Relaxed structures from a DFT study of Y on C's site in SiC (F-43m)

They can include metastable forms and reference structures, such as a clean host or a free molecule. Learned potentials proposed many of the starting structures, and made any amorphous part.

A periodic cell (C35Si36Y, charge -1), relaxed in r2SCAN:
72
Lattice="0 -4.3567 8.7134 8.7134 0 4.3567 -4.3567 8.7134 0" pbc="T T T"
C -1.122 3.298 1.089
Si 0.015 2.163 2.153
Si -2.186 4.355 2.195
Si 2.163 4.354 2.196
Si -0.001 6.511 2.224
Si 2.582 -0.4 2.707
C -1.111 1.113 3.306
C 3.333 1.16 3.329
C 1.081 3.295 3.286
C -1.098 5.411 3.295
C 3.244 5.429 3.279
C 1.098 7.621 3.279
C 1.03 -1.152 3.353
Si -0.025 0.032 4.368
Si 4.393 0.003 4.388
Si -2.186 2.201 4.373
Si 2.167 2.225 4.352
Si 6.525 2.214 4.369
Si -0.007 4.345 4.377
Si 4.337 4.366 4.364
Si -2.168 6.507 4.398
Si 2.152 6.501 4.367
C 1.087 1.132 5.428
C 3.267 -1.072 5.457
C 5.466 1.102 5.476
C -1.101 3.275 5.465
C 3.26 3.287 5.46
C -3.29 5.443 5.476
C 1.062 5.447 5.458
C 5.421 5.451 5.471
C 3.19 7.559 5.512
Si -0.023 -2.154 6.524
Si 4.364 -2.141 6.545
Si 2.179 0.052 6.503
Si -0.016 2.194 6.537
Si 4.359 2.204 6.541
Si -2.203 4.362 6.514
Si 2.162 4.372 6.543
Si 6.549 0.028 6.573
Si 4.336 6.529 6.561
C 1.026 -0.997 7.543
C 5.46 -1.066 7.632
C -1.102 1.106 7.626
C 3.262 1.125 7.619
C -3.296 3.224 7.596
C 1.068 3.273 7.623
C 5.435 3.283 7.638
C 3.247 5.448 7.645
C -1.078 5.47 7.591
Si 2.486 -1.708 8.404
Si 6.525 -2.155 8.719
Si -0.029 0.014 8.728
Si 4.389 0.057 8.706
Si -2.206 2.137 8.729
Si 2.155 2.183 8.713
Si 0.017 4.371 8.714
Si 4.338 4.361 8.719
Y 1.616 -3.827 9.314
C 5.409 -3.252 9.791
C 7.6 -1.065 9.808
C 1.082 1.079 9.812
C 5.438 1.136 9.806
C -1.052 3.219 9.821
C 3.235 3.272 9.776
C 3.352 -0.984 9.851
Si 4.366 -2.146 10.895
Si 6.513 0.027 10.894
Si 4.307 2.18 10.887
Si 2.135 4.35 10.855
C 7.53 -3.205 11.901
C 5.438 -1.063 11.991
Si 3.862 4.019 12.72

A periodic cell (C35Si36Y, charge -1, atomic moments summing to 0.8 μB), relaxed in r2SCAN:
72
Lattice="0 -4.3567 8.7134 8.7134 0 4.3567 -4.3567 8.7134 0" pbc="T T T"
Y 1.349 0.307 0.797
C -1.112 3.318 1.085
Si -0.02 2.195 2.187
Si -2.18 4.364 2.188
Si 2.176 4.366 2.191
Si 0.015 6.498 2.211
Si 2.718 -0.457 2.748
C 1.057 -1.09 3.296
C -1.133 1.126 3.327
C 3.327 1.169 3.324
C 1.085 3.307 3.288
C -1.093 5.418 3.287
C 3.252 5.425 3.284
C 1.09 7.635 3.277
Si 4.402 0.016 4.416
Si -0.021 0.053 4.362
Si -2.191 2.21 4.382
Si 2.171 2.226 4.354
Si 6.543 2.217 4.369
Si -0.005 4.362 4.376
Si 4.346 4.36 4.362
Si -2.15 6.524 4.395
Si 2.154 6.504 4.363
C 1.089 1.139 5.423
C 3.273 -1.068 5.49
C 5.482 1.118 5.471
C -1.099 3.292 5.463
C 3.266 3.289 5.459
C 5.429 5.447 5.458
C -3.283 5.457 5.456
C 1.068 5.46 5.471
C 3.248 7.617 5.493
Si 0.004 -2.133 6.519
Si 2.182 0.069 6.503
Si -0.011 2.203 6.527
Si 4.362 2.207 6.538
Si -2.192 4.378 6.519
Si 2.173 4.381 6.542
Si 4.353 6.532 6.543
Si 4.345 -2.162 6.567
Si 6.551 0.044 6.569
C 5.446 -1.064 7.629
C 1.069 -0.978 7.551
C -1.09 1.103 7.61
C 3.271 1.122 7.612
C -3.274 3.219 7.576
C 1.07 3.285 7.621
C 5.44 3.292 7.632
C -1.131 5.466 7.645
C 3.256 5.469 7.63
Si 2.268 -1.879 8.643
Si 6.532 -2.149 8.712
Si -0.014 0.027 8.72
Si 4.39 0.07 8.706
Si -2.187 2.112 8.708
Si 2.166 2.188 8.696
Si -0.004 4.381 8.712
Si 4.346 4.379 8.703
C 5.416 -3.24 9.782
C 7.618 -1.061 9.798
C 3.346 -0.966 9.82
C 1.102 1.09 9.804
C 5.444 1.127 9.805
C -1.051 3.217 9.795
C 3.245 3.283 9.751
Si 2.138 4.365 10.838
Si 4.36 -2.134 10.88
Si 6.526 0.025 10.883
Si 4.3 2.156 10.857
C 7.582 -3.193 11.926
C 5.45 -1.065 11.984
Si 3.759 3.874 12.532

A periodic cell (C35Si36Y, charge +1), relaxed in r2SCAN:
72
Lattice="0 -4.3567 8.7134 8.7134 0 4.3567 -4.3567 8.7134 0" pbc="T T T"
C -1.145 3.34 1.015
Y 1.32 1.296 1.923
Si -2.251 4.43 2.153
Si 0.086 6.479 2.15
Si -0.568 2.771 2.642
Si 2.74 -0.616 2.663
C 3.273 5.435 3.241
C -1.091 5.459 3.246
C 1.061 -1.086 3.279
C -1.089 1.107 3.265
C 3.327 1.058 3.311
C 1.109 3.316 3.304
C 1.132 7.606 3.25
Si 6.537 2.176 4.323
Si 4.357 4.363 4.329
Si 2.194 6.514 4.341
Si 0.001 0.027 4.376
Si 4.436 -0.032 4.405
Si 2.204 2.192 4.42
Si -0.014 4.389 4.405
Si -2.174 6.512 4.412
C 1.097 1.114 5.433
C 3.292 3.282 5.44
C 1.107 5.448 5.429
C 5.414 5.49 5.418
C 3.219 7.593 5.429
C 3.286 -1.09 5.465
C 5.478 1.107 5.456
C -1.098 3.263 5.458
C -3.277 5.435 5.451
Si -0.022 -2.168 6.509
Si 2.192 0.032 6.505
Si 6.55 -0.002 6.518
Si -0.004 2.188 6.536
Si 4.366 2.183 6.531
Si -2.185 4.342 6.536
Si 2.188 4.366 6.527
Si 0.042 6.535 6.515
Si 4.323 6.556 6.508
C 1.063 -1.024 7.521
C -1.027 5.421 7.533
C 5.455 -1.083 7.61
C -1.097 1.092 7.599
C 3.277 1.09 7.606
C -3.274 3.244 7.584
C 1.104 3.264 7.603
C 5.42 3.287 7.611
C 3.267 5.456 7.613
Si 2.244 -2.103 8.45
Si 6.535 -2.17 8.691
Si 0.006 0.017 8.664
Si 4.354 -0.017 8.688
Si -2.193 2.185 8.675
Si 2.197 2.182 8.685
Si 0.019 4.363 8.673
Si 4.339 4.368 8.705
Si 6.483 2.2 8.751
C -1.031 3.22 9.734
C 5.447 -3.277 9.774
C 3.258 -1.128 9.78
C 7.613 -1.078 9.773
C 1.124 1.056 9.764
C 5.423 1.074 9.788
C 3.266 3.263 9.783
Si 4.389 -2.194 10.865
Si 2.202 0.007 10.866
Si 6.528 0.002 10.872
Si 4.351 2.177 10.872
Si 2.189 4.356 10.864
C 7.595 -3.253 11.931
C 5.438 -1.092 11.962
Si 4.322 4.349 13.033

A periodic cell (C35Si36Y, charge +1, atomic moments summing to 1.2 μB), relaxed in r2SCAN:
72
Lattice="0 -4.3567 8.7134 8.7134 0 4.3567 -4.3567 8.7134 0" pbc="T T T"
C -1.152 3.338 1.01
Y 1.138 1.132 2.012
Si -2.246 4.423 2.166
Si 0.08 6.483 2.163
Si 2.767 -0.591 2.643
Si -0.582 2.785 2.651
C 3.275 5.436 3.243
C 1.079 -1.095 3.293
C -1.102 1.094 3.287
C 3.309 1.094 3.294
C 1.115 3.297 3.295
C -1.082 5.452 3.253
C 1.145 7.615 3.252
Si 6.526 2.184 4.322
Si 4.361 4.364 4.329
Si 2.208 6.532 4.339
Si -0.008 0.009 4.405
Si 4.414 -0.03 4.383
Si 2.208 2.201 4.413
Si -0.006 4.388 4.396
Si -2.152 6.52 4.399
C 1.098 1.107 5.439
C 5.47 1.106 5.447
C 3.292 3.287 5.44
C -3.267 5.439 5.443
C 1.118 5.464 5.433
C 5.423 5.491 5.419
C 3.275 7.646 5.427
C 3.289 -1.087 5.472
C -1.084 3.269 5.464
Si -0.009 -2.165 6.5
Si 2.196 0.02 6.516
Si 6.541 0.013 6.519
Si 0.001 2.191 6.539
Si 4.362 2.188 6.53
Si -2.171 4.35 6.522
Si 2.194 4.37 6.528
Si 0.039 6.544 6.521
Si 4.346 6.555 6.514
C 1.071 -1.049 7.548
C 5.46 -1.077 7.608
C -1.091 1.088 7.597
C 3.277 1.092 7.606
C -3.259 3.239 7.565
C 1.111 3.267 7.603
C 5.405 3.29 7.613
C -1.04 5.429 7.555
C 3.27 5.468 7.61
Si 2.223 -2.138 8.516
Si 6.533 -2.167 8.69
Si 0.005 0.012 8.674
Si 4.362 -0.003 8.684
Si -2.18 2.178 8.674
Si 2.195 2.179 8.689
Si 6.498 2.217 8.737
Si 0.02 4.358 8.672
Si 4.34 4.372 8.702
C -1.016 3.205 9.721
C 5.442 -3.272 9.77
C 3.265 -1.116 9.775
C 7.61 -1.084 9.783
C 1.123 1.054 9.771
C 5.431 1.084 9.788
C 3.266 3.267 9.781
Si 4.376 -2.182 10.858
Si 2.201 -0.005 10.863
Si 6.528 0.006 10.876
Si 4.348 2.167 10.859
Si 2.177 4.355 10.851
C 7.588 -3.241 11.911
C 5.438 -1.087 11.957
Si 4.315 4.335 12.906

A periodic cell (C35Si36Y, charge +3), relaxed in r2SCAN:
72
Lattice="0 -4.3567 8.7134 8.7134 0 4.3567 -4.3567 8.7134 0" pbc="T T T"
C -1.16 3.309 1.062
Si -0.229 2.205 2.19
Si -2.231 4.373 2.187
Si 0.055 6.475 2.211
Si 2.658 -0.589 2.818
C 1.081 3.205 3.183
C 1.018 -1.146 3.343
C -1.157 1.084 3.308
C 3.308 1.101 3.28
C -1.109 5.413 3.279
C 3.246 5.436 3.264
C 1.115 7.614 3.278
Si 8.474 -0.013 4.345
Si 2.163 2.192 4.345
Si -0.026 4.318 4.349
Si -0.038 0.019 4.377
Si 4.423 -0.005 4.398
Si 6.484 2.21 4.351
Si 4.331 4.371 4.36
Si -2.213 6.447 4.441
Si 2.163 6.502 4.355
C 1.054 1.138 5.409
C 3.252 3.268 5.428
C 1.09 5.409 5.418
C 3.245 -1.088 5.451
C 5.445 1.107 5.468
C -1.116 3.277 5.468
C -3.308 5.419 5.497
C 5.411 5.462 5.46
C 3.198 7.6 5.487
Si -0.042 -2.166 6.531
Si 2.147 0.102 6.465
Si -0.029 2.197 6.544
Si 4.348 2.205 6.53
Si 2.178 4.345 6.532
Si 0.06 6.535 6.501
Si 4.323 6.524 6.547
Si 6.503 0.004 6.56
Si -2.208 4.357 6.558
C 5.454 -1.087 7.636
C 1.018 -1.013 7.557
C -1.118 1.123 7.64
C 3.258 1.12 7.617
C 1.086 3.256 7.618
C 5.42 3.28 7.635
C -1.059 5.438 7.618
C 3.247 5.438 7.631
C -3.297 3.34 7.722
Si 2.652 -1.584 8.087
Si 6.543 -2.168 8.713
Si -0.035 0.029 8.716
Si 4.409 0.073 8.704
Si 2.174 2.185 8.719
Si 6.495 2.212 8.743
Si 0.077 4.341 8.713
Si 4.327 4.351 8.724
Si -2.21 2.182 8.756
Y 2.062 -3.268 9.813
C 5.453 -3.262 9.8
C 3.299 -1.073 9.769
C 7.595 -1.07 9.814
C 1.09 1.074 9.791
C 5.432 1.133 9.844
C -1.055 3.255 9.844
C 3.249 3.271 9.816
Si 4.439 -2.15 10.892
Si 2.167 -0.001 10.864
Si 6.523 0.03 10.906
Si 4.32 2.2 10.918
Si 2.163 4.353 10.884
C 7.551 -3.225 11.965
C 5.423 -1.052 11.987

A periodic cell (C35Si36Y, atomic moments summing to 1.5 μB), relaxed in r2SCAN:
72
Lattice="0 -4.3567 8.7134 8.7134 0 4.3567 -4.3567 8.7134 0" pbc="T T T"
Y 1.175 0.221 0.937
C -1.112 3.331 1.073
Si -0.024 2.305 2.198
Si -2.188 4.37 2.187
Si 0.015 6.5 2.203
Si 2.755 -0.441 2.751
C 1.07 -1.08 3.277
C -1.091 1.13 3.285
C 3.343 1.177 3.341
C 1.1 3.323 3.296
C -1.092 5.422 3.284
C 3.263 5.428 3.277
C 1.09 7.635 3.272
Si -0.001 0.047 4.36
Si 4.416 0.013 4.431
Si -2.182 2.215 4.369
Si 2.179 2.225 4.367
Si 6.535 2.222 4.362
Si -0.006 4.37 4.384
Si 4.35 4.356 4.361
Si -2.146 6.534 4.39
Si 2.153 6.505 4.357
C 1.093 1.131 5.433
C 3.275 -1.069 5.497
C 5.486 1.124 5.473
C -1.098 3.291 5.459
C 3.266 3.293 5.462
C 5.432 5.446 5.452
C -3.274 5.463 5.451
C 1.071 5.462 5.474
C 3.255 7.615 5.476
Si 0.004 -2.135 6.515
Si 2.18 0.053 6.519
Si -0.009 2.205 6.527
Si 4.365 2.213 6.54
Si -2.195 4.376 6.524
Si 2.173 4.376 6.546
Si 4.348 6.515 6.545
Si 4.357 -2.154 6.566
Si 6.552 0.04 6.555
C 5.455 -1.059 7.628
C 1.071 -1.008 7.582
C -1.088 1.103 7.603
C 3.271 1.12 7.612
C -3.266 3.227 7.586
C 1.069 3.285 7.622
C 5.444 3.292 7.631
C 3.258 5.466 7.634
C -1.137 5.461 7.654
Si 6.534 -2.145 8.711
Si 2.232 -1.947 8.677
Si -0.009 0.037 8.711
Si 4.38 0.056 8.702
Si -2.18 2.111 8.7
Si 2.167 2.193 8.695
Si -0.011 4.377 8.711
Si 4.354 4.377 8.708
C 3.251 3.282 9.749
C 5.41 -3.238 9.775
C 7.627 -1.059 9.79
C 3.319 -0.996 9.816
C 1.1 1.096 9.802
C 5.454 1.118 9.794
C -1.068 3.224 9.788
Si 4.314 2.157 10.848
Si 2.125 4.366 10.819
Si 4.365 -2.134 10.882
Si 2.184 0.021 10.897
Si 6.533 0.02 10.877
C 7.569 -3.187 11.914
C 5.452 -1.061 11.977
Si 3.748 3.876 12.49

A periodic cell (C35Si36Y, charge +2, atomic moments summing to 0.7 μB), relaxed in r2SCAN:
72
Lattice="0 -4.3567 8.7134 8.7134 0 4.3567 -4.3567 8.7134 0" pbc="T T T"
C -1.162 3.318 1.072
Si -0.189 2.227 2.213
Si -2.227 4.375 2.187
Si 0.046 6.478 2.208
Si 2.651 -0.579 2.808
C 1.076 3.258 3.237
C 1.016 -1.147 3.345
C -1.156 1.087 3.312
C 3.304 1.106 3.29
C -1.111 5.421 3.284
C 3.249 5.437 3.262
C 1.11 7.613 3.276
Si 8.553 -0.024 4.331
Si -0.041 0.019 4.373
Si 4.418 -0.004 4.4
Si 2.159 2.209 4.352
Si 6.503 2.202 4.355
Si -0.019 4.334 4.363
Si 4.333 4.371 4.36
Si -2.214 6.449 4.442
Si 2.17 6.511 4.359
C 1.054 1.137 5.409
C 3.254 3.274 5.436
C 1.085 5.424 5.431
C 3.244 -1.087 5.454
C 5.448 1.107 5.47
C -1.111 3.276 5.462
C -3.307 5.414 5.498
C 5.411 5.465 5.46
C 3.208 7.597 5.472
Si -0.044 -2.173 6.534
Si 2.146 0.098 6.466
Si -0.031 2.197 6.542
Si 4.349 2.208 6.532
Si 2.173 4.353 6.538
Si 0.054 6.535 6.505
Si 4.319 6.528 6.542
Si 6.522 0.004 6.552
Si -2.211 4.337 6.555
C 5.455 -1.087 7.628
C 1.017 -1.014 7.559
C -1.114 1.114 7.635
C 3.255 1.122 7.612
C 1.079 3.26 7.621
C 5.423 3.28 7.635
C -1.072 5.43 7.618
C 3.247 5.439 7.634
C -3.298 3.272 7.653
Si 2.648 -1.595 8.09
Si 6.538 -2.168 8.712
Si -0.039 0.024 8.719
Si 4.407 0.067 8.694
Si -2.217 2.177 8.734
Si 2.17 2.188 8.716
Si 6.501 2.204 8.737
Si 0.055 4.344 8.718
Si 4.327 4.348 8.723
C 5.447 -3.265 9.799
Y 2.015 -3.23 9.85
C 3.297 -1.066 9.772
C 7.596 -1.075 9.813
C 1.089 1.073 9.79
C 5.431 1.118 9.825
C -1.071 3.253 9.835
C 3.247 3.265 9.811
Si 4.427 -2.154 10.892
Si 2.164 0.006 10.88
Si 6.521 0.025 10.901
Si 4.331 2.185 10.904
Si 2.167 4.352 10.888
C 7.558 -3.24 11.96
C 5.428 -1.06 11.988

A periodic cell (C35Si36Y, charge +5), relaxed in r2SCAN:
72
Lattice="0 -4.3567 8.7134 8.7134 0 4.3567 -4.3567 8.7134 0" pbc="T T T"
C -1.149 3.302 1.05
Si -2.248 4.381 2.182
Si 0.054 6.469 2.19
Si -0.31 2.384 2.364
Si 2.654 -0.602 2.793
C 1.096 3.225 3.206
C 1.024 -1.144 3.331
C -1.142 1.074 3.294
C 3.265 1.086 3.26
C -1.116 5.425 3.271
C 3.248 5.424 3.256
C 1.102 7.605 3.269
Si 4.048 8.529 4.177
Si 6.49 2.193 4.349
Si 2.153 6.481 4.346
Si -0.035 0.007 4.38
Si 4.423 -0.008 4.403
Si 2.162 2.186 4.357
Si -0.036 4.341 4.368
Si 4.331 4.349 4.353
Si -2.22 6.436 4.445
C 1.043 1.135 5.406
C 3.249 3.256 5.43
C 1.089 5.402 5.424
C 5.406 5.452 5.444
C 3.242 -1.095 5.451
C 5.445 1.105 5.458
C -1.123 3.278 5.462
C -3.318 5.412 5.486
C 3.212 7.593 5.484
Si 2.138 0.11 6.447
Si -0.036 -2.171 6.517
Si 6.508 0.011 6.539
Si -0.037 2.194 6.541
Si 4.346 2.195 6.526
Si 2.179 4.334 6.535
Si -2.213 4.359 6.537
Si 0.072 6.531 6.487
Si 4.327 6.504 6.545
C 5.452 -1.089 7.621
C 1.031 -1.029 7.559
C -1.117 1.109 7.631
C 3.25 1.098 7.614
C 1.075 3.255 7.613
C 5.418 3.271 7.628
C -1.096 5.446 7.632
C 3.244 5.434 7.624
C -3.275 3.311 7.689
Si 2.669 -1.566 8.076
Si 6.544 -2.175 8.708
Si -0.029 0.029 8.7
Si 4.416 0.065 8.697
Si -2.21 2.154 8.739
Si 2.163 2.182 8.709
Si 0.062 4.347 8.705
Si 4.318 4.346 8.712
Si 6.481 2.213 8.751
Y 1.901 -3.26 9.792
C 5.446 -3.264 9.788
C 3.264 -1.102 9.774
C 7.597 -1.079 9.808
C 1.087 1.071 9.78
C 5.436 1.11 9.835
C -1.094 3.269 9.82
C 3.248 3.26 9.807
Si 4.424 -2.172 10.888
Si 2.166 0.009 10.861
Si 6.526 0.007 10.906
Si 4.308 2.164 10.886
Si 2.147 4.345 10.858
C 7.564 -3.233 11.961
C 5.425 -1.076 11.981

A periodic cell (C35Si36Y, charge +4, atomic moments summing to 0.5 μB), relaxed in r2SCAN:
72
Lattice="0 -4.3567 8.7134 8.7134 0 4.3567 -4.3567 8.7134 0" pbc="T T T"
C -1.158 3.314 1.064
Si -0.234 2.207 2.193
Si -2.237 4.377 2.182
Si 0.067 6.468 2.201
Si 2.659 -0.604 2.814
C 1.081 3.204 3.182
C 1.029 -1.143 3.34
C -1.157 1.082 3.31
C 3.293 1.083 3.278
C -1.11 5.43 3.276
C 3.248 5.436 3.264
C 1.105 7.614 3.279
Si 8.474 -0.012 4.346
Si 2.158 2.189 4.348
Si -0.025 4.319 4.348
Si -0.039 0.019 4.378
Si 4.439 0.003 4.412
Si 6.489 2.214 4.351
Si 4.33 4.366 4.361
Si 2.167 6.499 4.357
Si -2.217 6.434 4.454
C 1.047 1.14 5.411
C 3.251 3.26 5.43
C 1.097 5.401 5.413
C 3.249 -1.089 5.453
C 5.452 1.112 5.469
C -1.119 3.284 5.467
C -3.316 5.416 5.496
C 5.407 5.461 5.457
C 3.199 7.601 5.488
Si -0.043 -2.17 6.53
Si 2.141 0.114 6.452
Si -0.034 2.2 6.545
Si 4.351 2.202 6.531
Si 2.182 4.342 6.533
Si 0.078 6.524 6.484
Si 4.323 6.519 6.544
Si 6.506 0.007 6.56
Si -2.213 4.362 6.556
C 5.44 -1.087 7.633
C 1.029 -1.02 7.563
C -1.117 1.122 7.641
C 3.256 1.104 7.619
C 1.087 3.257 7.619
C 5.42 3.28 7.635
C 3.246 5.441 7.63
C -1.07 5.456 7.619
C -3.293 3.345 7.726
Si 2.664 -1.561 8.084
Si 6.543 -2.169 8.714
Si -0.033 0.03 8.718
Si 4.423 0.083 8.715
Si 2.173 2.183 8.721
Si 6.496 2.213 8.744
Si 0.083 4.348 8.711
Si 4.322 4.35 8.722
Si -2.214 2.175 8.754
Y 2.04 -3.26 9.809
C 5.453 -3.262 9.799
C 3.291 -1.077 9.772
C 7.597 -1.07 9.813
C 1.094 1.072 9.788
C 5.436 1.135 9.849
C -1.066 3.259 9.841
C 3.249 3.268 9.817
Si 4.442 -2.158 10.893
Si 2.168 0.002 10.867
Si 6.524 0.028 10.908
Si 4.321 2.199 10.92
Si 2.163 4.356 10.882
C 7.551 -3.226 11.966
C 5.422 -1.057 11.986

A periodic cell (C35Si36Y, charge +4, atomic moments summing to 0.6 μB), relaxed in r2SCAN:
72
Lattice="0 -4.3567 8.7134 8.7134 0 4.3567 -4.3567 8.7134 0" pbc="T T T"
C -1.156 3.319 1.041
Y 1.626 1.429 1.442
Si -2.273 4.426 2.182
Si 0.034 6.508 2.189
Si -0.517 2.622 2.573
Si 2.631 -0.57 2.709
C 1.086 3.255 3.226
C 1.007 -1.11 3.317
C -1.136 1.089 3.287
C 3.259 1.106 3.269
C 3.24 5.447 3.256
C -1.121 5.452 3.269
C 1.095 7.629 3.266
Si 6.487 2.189 4.343
Si 4.323 4.37 4.347
Si 2.154 6.523 4.345
Si -0.036 0.021 4.388
Si 4.391 -0.004 4.391
Si 2.161 2.204 4.396
Si -0.051 4.384 4.396
Si -2.22 6.495 4.431
C 1.044 1.139 5.428
C 3.244 3.289 5.436
C 1.077 5.437 5.431
C 5.395 5.48 5.434
C 3.24 -1.075 5.463
C 5.429 1.116 5.453
C -1.124 3.286 5.469
C -3.311 5.44 5.475
C 3.219 7.621 5.457
Si -0.046 -2.163 6.519
Si 6.509 0.022 6.521
Si 2.149 0.099 6.482
Si 4.335 2.211 6.524
Si -2.228 4.361 6.543
Si 2.162 4.362 6.544
Si 4.31 6.538 6.535
Si 0.045 6.556 6.503
Si -0.038 2.209 6.555
C 5.452 -1.069 7.616
C 1.013 -1.027 7.578
C -1.126 1.116 7.626
C 3.244 1.128 7.614
C -3.298 3.261 7.612
C 1.062 3.284 7.622
C 5.404 3.291 7.624
C -1.104 5.425 7.623
C 3.24 5.456 7.622
Si 2.613 -1.664 8.12
Si 6.531 -2.159 8.706
Si -0.036 0.054 8.7
Si 4.386 0.064 8.672
Si -2.223 2.187 8.71
Si 2.157 2.211 8.701
Si 0.012 4.371 8.716
Si 4.312 4.372 8.718
Si 6.455 2.228 8.769
C 5.437 -3.253 9.788
C 3.256 -1.081 9.772
C 7.591 -1.066 9.805
C 1.075 1.098 9.783
C 5.415 1.099 9.814
C -1.104 3.276 9.781
C 3.239 3.276 9.799
Si 4.413 -2.163 10.879
Si 6.515 0.017 10.899
Si 2.163 0.059 10.866
Si 4.312 2.181 10.873
Si 2.152 4.362 10.868
C 7.574 -3.234 11.963
C 5.417 -1.066 11.981
Si 4.178 4.238 12.93

A periodic cell (C35Si36Y, charge +2, atomic moments summing to 0.7 μB), relaxed in r2SCAN:
72
Lattice="0 -4.3567 8.7134 8.7134 0 4.3567 -4.3567 8.7134 0" pbc="T T T"
C -1.19 3.316 1.057
Si -0.241 2.221 2.199
Si -2.253 4.374 2.171
Si 0.025 6.478 2.197
Si 2.629 -0.588 2.783
C 1.059 3.234 3.206
C 3.227 5.428 3.246
C 0.996 -1.149 3.333
C -1.183 1.079 3.303
C 3.292 1.097 3.281
C -1.13 5.413 3.268
C 1.094 7.607 3.264
Si 8.57 -0.018 4.327
Si 2.144 2.197 4.342
Si 6.486 2.193 4.339
Si -0.039 4.324 4.346
Si 4.314 4.365 4.345
Si 2.156 6.507 4.345
Si -0.06 0.015 4.362
Si 4.399 -0.012 4.384
Si -2.231 6.449 4.427
C 3.227 -1.094 5.445
C 1.038 1.13 5.399
C -1.131 3.27 5.446
C 3.235 3.268 5.423
C 1.068 5.416 5.414
C 5.388 5.461 5.444
C 5.43 1.098 5.455
C -3.324 5.412 5.482
C 3.198 7.598 5.454
Si -0.063 -2.182 6.523
Si 6.505 -0.004 6.535
Si 2.129 0.091 6.458
Si -0.051 2.192 6.529
Si 4.333 2.201 6.517
Si -2.237 4.328 6.545
Si 2.152 4.346 6.526
Si 0.034 6.525 6.494
Si 4.3 6.526 6.528
C 0.996 -1.022 7.55
C 5.439 -1.094 7.61
C -1.134 1.107 7.62
C 3.236 1.12 7.599
C -3.323 3.254 7.629
C 1.056 3.257 7.609
C 5.403 3.276 7.622
C -1.101 5.416 7.612
C 3.229 5.435 7.619
Si 2.63 -1.61 8.07
Si 6.519 -2.175 8.699
Si -0.061 0.019 8.705
Si 4.388 0.059 8.676
Si -2.241 2.175 8.715
Si 2.147 2.185 8.703
Si 6.477 2.199 8.729
Si 0.021 4.34 8.709
Si 4.307 4.344 8.711
C 5.429 -3.272 9.785
C 3.284 -1.065 9.752
C 7.579 -1.081 9.799
C 1.063 1.071 9.777
C 5.411 1.108 9.808
C -1.103 3.255 9.816
C 3.228 3.258 9.796
Y 1.957 -3.159 9.906
Si 4.419 -2.158 10.877
Si 2.146 0.004 10.86
Si 6.501 0.018 10.886
Si 4.31 2.174 10.884
Si 2.152 4.347 10.875
C 7.547 -3.25 11.953
C 5.41 -1.066 11.976

A periodic cell (C35Si36Y, atomic moments summing to 0.7 μB), relaxed in r2SCAN:
72
Lattice="0 -4.3567 8.7134 8.7134 0 4.3567 -4.3567 8.7134 0" pbc="T T T"
Y 1.083 2.018 1.063
C -1.119 3.297 1.056
Si 2.211 -0.178 2.204
Si -2.205 4.367 2.217
Si 0.013 6.515 2.177
Si -0.582 2.648 2.745
C 3.262 1.064 3.239
C 1.056 -1.158 3.291
C -1.154 1.006 3.317
C 1.112 3.291 3.267
C 3.276 5.434 3.265
C -1.097 5.474 3.265
C 1.102 7.606 3.25
Si 4.367 -0.015 4.325
Si 2.178 2.159 4.335
Si 6.524 2.157 4.347
Si 4.358 4.338 4.346
Si 2.16 6.498 4.342
Si 4.31 8.528 4.311
Si -0.006 -0.036 4.357
Si -0.051 4.354 4.366
Si -2.18 6.519 4.362
C 3.28 -1.091 5.386
C 1.085 1.083 5.413
C 5.449 1.078 5.441
C 3.263 3.253 5.413
C 1.094 5.419 5.419
C 5.43 5.434 5.441
C 3.22 7.551 5.446
C -1.103 3.243 5.481
C -3.264 5.417 5.455
Si 0.002 -2.206 6.525
Si 2.225 0.018 6.493
Si 6.54 -0.03 6.519
Si -0.001 2.167 6.526
Si 4.349 2.192 6.52
Si -2.187 4.32 6.543
Si 2.176 4.332 6.519
Si 0.046 6.544 6.483
Si 4.328 6.498 6.539
C 1.074 -1.063 7.583
C 5.494 -1.112 7.605
C -1.099 1.065 7.595
C 3.273 1.124 7.599
C -3.264 3.192 7.583
C 1.094 3.243 7.611
C 5.393 3.264 7.628
C -1.034 5.364 7.559
C 3.254 5.412 7.622
Si 2.768 -1.697 8.122
Si 4.377 0.001 8.647
Si 6.546 -2.194 8.697
Si -0.012 0.048 8.683
Si -2.181 2.14 8.697
Si 2.193 2.183 8.692
Si 6.488 2.186 8.747
Si 0.009 4.321 8.698
Si 4.334 4.338 8.715
C 5.443 -3.289 9.785
C 3.296 -1.071 9.817
C 7.625 -1.122 9.809
C 1.103 1.078 9.787
C 5.428 1.063 9.801
C -1.055 3.196 9.77
C 3.261 3.249 9.809
Si 4.365 -2.205 10.877
Si 2.201 0.039 10.893
Si 6.526 -0.028 10.875
Si 4.351 2.142 10.867
Si 2.179 4.336 10.884
C 7.631 -3.29 11.985
C 5.444 -1.113 11.971
